Crystal record: SrCaAu2Al2 (P-3m1)

SrCaAu2Al2 was modelled from SrCaAu2Ga2 (P-3m1) by replacing Ga by Al.

We optimised the atoms and lattice with plane-wave r2SCAN, keeping the symmetry. For comparison we relaxed it with the hybrid HSE06.

Computing times, on virtual CPUs of a shared AMD EPYC server
Method | k-points | One run
r2SCAN | 10×10×5 | 50 s on 1 CPU
r2SCAN+D3(BJ)-ATM+SOC | 10×10×5 | 1.7 min on 1 CPU
HSE06 | 8×8×4 | 42 s on 4 CPUs
One run is the wall time to compute the 6-atom cell from scratch, at fixed geometry with those k-points, plus any analysis of its bands, orbitals and charges, which differs between methods.

A machine-learned potential finds that this structure, once disturbed, distorts and gains at least 34 meV per atom. The plasma energy is the unscreened one, from the bands' slopes on the Fermi surface, which was sampled on a fine grid of its own, and not on the k-mesh. It is not the plasmon's energy, which is shifted by transitions between bands. Among metals that have been measured, Drude fits to optical data mostly come within 10% of such values for simple and noble metals. They are up to about 40% lower for transition metals and their compounds, and lower still for strongly correlated ones. The mean over directions is a root mean square, and can be far from the value in any one direction: here the values in the basal plane and along c differ by a factor of up to 1.8. Spin-orbit coupling can matter with Au: in tests on metals with 5d elements, it lowered the plasma energy by 5% typically and 17% at most. The product ρλ of resistivity and mean free path follows from the Fermi surface alone, which was sampled on a fine grid of its own, and not on the k-mesh. It assumes one mean free path λ for all electrons, and gives neither ρ nor λ by itself. The smaller it is, the less resistivity a thin film's or wire's surfaces add. As a guide to real films it is rough: among metals that have been measured, fits to resistivity against thickness match it for some, and are larger for most, at times tenfold. The mean over directions is a harmonic one, and can be far from the value in any one direction: here the values in the basal plane and along c differ by a factor of up to 2.5. Spin-orbit coupling can matter with Au: in tests on W and Pt, it raised ρλ by 10 to 25%. HSE06 tends to make a metal's bands too wide and its moments too large, so a GGA is often nearer to measurement.

The crystal is trigonal (P-3m1). Its primitive cell in JSON:
{"lattice_angstrom": [[4.567, 0.0, 0.0], [-2.2835, 3.9551, 0.0], [0.0, 0.0, 7.8554]], "species": ["Ca", "Al", "Al", "Sr", "Au", "Au"], "fractional": [[0.0, 0.0, 0.5], [0.3333, 0.6667, 0.7129], [0.6667, 0.3333, 0.2871], [0.0, 0.0, 0.0], [0.3333, 0.6667, 0.2854], [0.6667, 0.3333, 0.7146]]}

At 0 K, PBEsol in a DFT program finds no imaginary vibration at the zone centre, though the machine-learned potential SevenNet-0 finds it unstable, with imaginary vibration in a supercell of 48 atoms (down to 50i cm⁻¹).

Property | Method and value
Formation energy (eV/atom) | r2SCAN gives −0.655, HSE06 gives −0.591
Volume per atom (Å³) | r2SCAN gives 23.65, HSE06 gives 23.91
Drude plasma energy (mean over directions), in eV | r2SCAN gives 4.93
Resistivity times mean free path, ρλ (mean over directions), in 10⁻¹⁶ Ω m² | r2SCAN gives 14.3

It has no band gap in r2SCAN. It has none in HSE06 either.